Relaxed structures from a DFT study of Se on O's site in ZrO2 (P21/c)

They can include metastable forms and reference structures, such as a clean host or a free molecule. Learned potentials proposed many of the starting structures, and made any amorphous part.

A periodic cell (O47SeZr24, charge -1, net moment 1 μB), relaxed in DD-RSH-CAM:
72
Lattice="6.0144 -5.2253 -5.2696 6.0144 5.2253 -5.2696 3.4302 0 10.5104" pbc="T T T"
O 8.573 0.921 -7.152
Zr 10.284 -0.215 -6.793
Zr 7.361 -2.847 -6.425
Zr 7.367 2.383 -6.401
O 9.042 -1.683 -6.04
O 10.769 1.286 -5.329
O 11.387 -1.28 -5.153
O 6.219 3.959 -5.166
O 6.247 -1.3 -5.111
O 8.24 -3.737 -4.79
O 8.083 1.732 -4.528
Zr 9.796 -2.442 -4.192
Zr 9.762 2.813 -4.124
Zr 6.921 0.242 -3.752
Zr 12.036 0.197 -3.76
O 8.621 -0.853 -3.457
O 5.336 -3.883 -2.779
O 10.515 1.32 -2.751
O 5.365 1.37 -2.804
O 10.945 -1.352 -2.521
O 5.716 -1.271 -2.476
O 5.813 3.901 -2.533
Se 8.3 -3.458 -2.111
O 2.577 0.998 -2.014
O 7.734 1.025 -1.954
O 12.87 0.891 -1.897
Zr 14.553 -0.228 -1.577
Zr 9.334 -0.255 -1.536
Zr 4.18 -0.161 -1.535
Zr 6.501 2.41 -1.155
Zr 11.681 2.31 -1.105
Zr 6.244 -2.708 -0.969
O 2.994 -1.653 -0.768
O 8.194 3.572 -0.745
O 7.921 -1.267 -0.494
O 4.984 1.303 -0.221
O 10.115 1.206 -0.15
O 10.474 -1.36 0.087
O 5.233 -1.221 0.195
O 7.336 1.663 0.698
O 7.192 -3.495 0.792
O 12.446 1.638 0.751
Zr 8.897 -2.363 1.072
Zr 8.972 2.823 1.102
Zr 0.889 0.226 1.469
Zr 6.194 0.203 1.458
Zr 11.215 0.182 1.506
O 12.901 -0.951 1.843
O 7.748 4.286 1.839
O 2.547 -0.962 1.955
O 7.734 -1.032 2.016
O 9.642 -3.883 2.45
O 4.773 1.289 2.382
O 9.68 1.333 2.464
O 10.103 -1.326 2.727
O 10.085 3.888 2.734
O 4.986 -1.42 2.777
O 6.961 0.935 3.369
Zr 3.535 -0.389 3.75
Zr 8.552 -0.255 3.768
Zr 5.676 2.356 4.093
O 7.323 -1.705 4.537
O 7.326 3.541 4.457
O 9.229 -3.946 5.097
O 4.21 1.146 5.111
O 9.248 1.263 5.096
O 4.546 -1.377 5.405
O 6.47 1.667 5.957
Zr 8.099 2.835 6.326
Zr 8.092 -2.387 6.376
Zr 5.215 0.224 6.733
O 6.856 -0.945 7.114

A periodic cell (O47SeZr24, charge -2), relaxed in DD-RSH-CAM:
72
Lattice="6.0144 -5.2253 -5.2696 6.0144 5.2253 -5.2696 3.4302 0 10.5104" pbc="T T T"
O 8.57 0.923 -7.143
Zr 10.343 -0.198 -6.795
Zr 7.375 -2.853 -6.414
Zr 7.369 2.387 -6.393
O 9.064 -1.689 -6.056
O 10.735 1.287 -5.299
O 11.408 -1.311 -5.153
O 6.211 3.971 -5.161
O 6.255 -1.289 -5.126
O 8.241 -3.71 -4.778
O 8.066 1.756 -4.512
Zr 9.805 -2.431 -4.21
Zr 9.771 2.815 -4.117
Zr 6.923 0.241 -3.755
Zr 12.05 0.197 -3.78
O 8.639 -0.821 -3.484
O 5.257 -3.857 -2.789
O 5.356 1.341 -2.81
O 10.514 1.328 -2.742
O 5.789 3.837 -2.557
O 5.726 -1.286 -2.479
O 10.968 -1.335 -2.534
Se 8.352 -3.4 -2.129
O 2.577 0.979 -2.006
O 7.729 1.007 -1.953
O 12.869 0.892 -1.893
Zr 14.561 -0.217 -1.562
Zr 9.342 -0.265 -1.547
Zr 4.192 -0.183 -1.544
Zr 6.493 2.385 -1.151
Zr 11.667 2.316 -1.11
Zr 6.25 -2.771 -0.981
O 2.997 -1.657 -0.767
O 8.198 3.504 -0.742
O 7.931 -1.261 -0.489
O 4.981 1.276 -0.221
O 10.11 1.202 -0.146
O 10.488 -1.357 0.078
O 5.243 -1.243 0.188
O 7.325 1.647 0.715
O 12.43 1.658 0.747
O 7.188 -3.462 0.808
Zr 8.907 -2.355 1.061
Zr 8.968 2.81 1.104
Zr 6.179 0.185 1.467
Zr 11.232 0.188 1.516
Zr 0.887 0.24 1.563
O 12.912 -0.935 1.82
O 7.767 4.304 1.821
O 2.543 -0.954 1.966
O 7.739 -1.026 2.016
O 4.782 1.304 2.377
O 9.642 -3.885 2.456
O 9.675 1.329 2.472
O 10.109 -1.331 2.716
O 10.088 3.886 2.738
O 4.965 -1.402 2.78
O 6.956 0.924 3.383
Zr 3.471 -0.367 3.753
Zr 8.558 -0.255 3.762
Zr 5.668 2.356 4.089
O 7.329 3.531 4.438
O 7.317 -1.701 4.525
O 9.217 -3.927 5.102
O 4.195 1.155 5.126
O 9.244 1.263 5.099
O 4.528 -1.368 5.403
O 6.459 1.672 5.959
Zr 8.104 2.836 6.32
Zr 8.104 -2.384 6.361
Zr 5.21 0.221 6.735
O 6.856 -0.944 7.104

A periodic cell (O47SeZr24, charge +2), relaxed in HSE06:
72
Lattice="6.0144 -5.2253 -5.2696 6.0144 5.2253 -5.2696 3.4302 0 10.5104" pbc="T T T"
O 8.574 0.889 -7.121
Zr 10.223 -0.244 -6.785
Zr 7.326 -2.864 -6.386
Zr 7.384 2.36 -6.34
O 8.986 -1.739 -6.07
O 10.928 1.257 -5.394
O 6.234 -1.304 -5.133
O 11.205 -1.315 -5.114
O 6.276 3.925 -5.149
O 8.106 -3.6 -4.469
O 8.139 1.68 -4.489
Zr 9.743 -2.378 -4.164
Zr 9.846 2.819 -4.172
Zr 6.908 0.211 -3.752
Zr 12.001 0.225 -3.719
O 8.586 -0.907 -3.401
O 5.424 -3.915 -2.753
O 5.318 1.308 -2.777
O 10.482 1.361 -2.738
O 5.789 -1.354 -2.512
O 10.932 -1.31 -2.503
O 5.794 3.846 -2.515
O 12.848 0.817 -1.874
O 2.509 0.879 -1.886
O 7.689 0.983 -1.868
O 7.729 -4.437 -1.825
Zr 4.206 -0.246 -1.56
Zr 14.591 -0.23 -1.575
Zr 9.375 -0.218 -1.528
Zr 6.441 -2.77 -1.071
Zr 6.34 2.319 -1.148
O 8.21 -1.765 -0.843
O 3.032 -1.7 -0.75
Se 7.646 4.742 -0.368
O 4.917 1.239 -0.157
O 10.063 1.271 -0.122
O 5.387 -1.264 0.073
O 10.545 -1.266 0.095
O 7.333 1.784 0.649
O 12.412 1.682 0.752
O 7.143 -3.311 0.91
Zr 8.963 -2.407 1.08
Zr 9.118 2.693 1.183
Zr 6.183 0.241 1.436
Zr 0.903 0.148 1.5
Zr 11.251 0.156 1.507
O 12.936 -0.924 1.816
O 7.886 -0.784 1.752
O 7.735 4.165 1.772
O 2.643 -1.005 1.992
O 9.621 -3.939 2.437
O 4.572 1.377 2.437
O 9.69 1.302 2.528
O 10.099 -1.389 2.739
O 5.119 -1.348 2.667
O 10.121 3.845 2.716
O 6.839 0.897 3.37
Zr 3.759 -0.115 3.59
Zr 8.541 -0.243 3.729
Zr 5.685 -2.883 4.134
Zr 5.691 2.46 4.136
O 7.367 -1.76 4.421
O 7.392 3.507 4.446
O 9.2 -4 5.104
O 9.229 1.247 5.122
O 4.158 1.303 5.092
O 4.485 -1.336 5.282
O 6.43 1.704 6.02
Zr 8.12 -2.433 6.348
Zr 8.115 2.809 6.336
Zr 5.224 0.217 6.745
O 6.889 -0.947 7.065
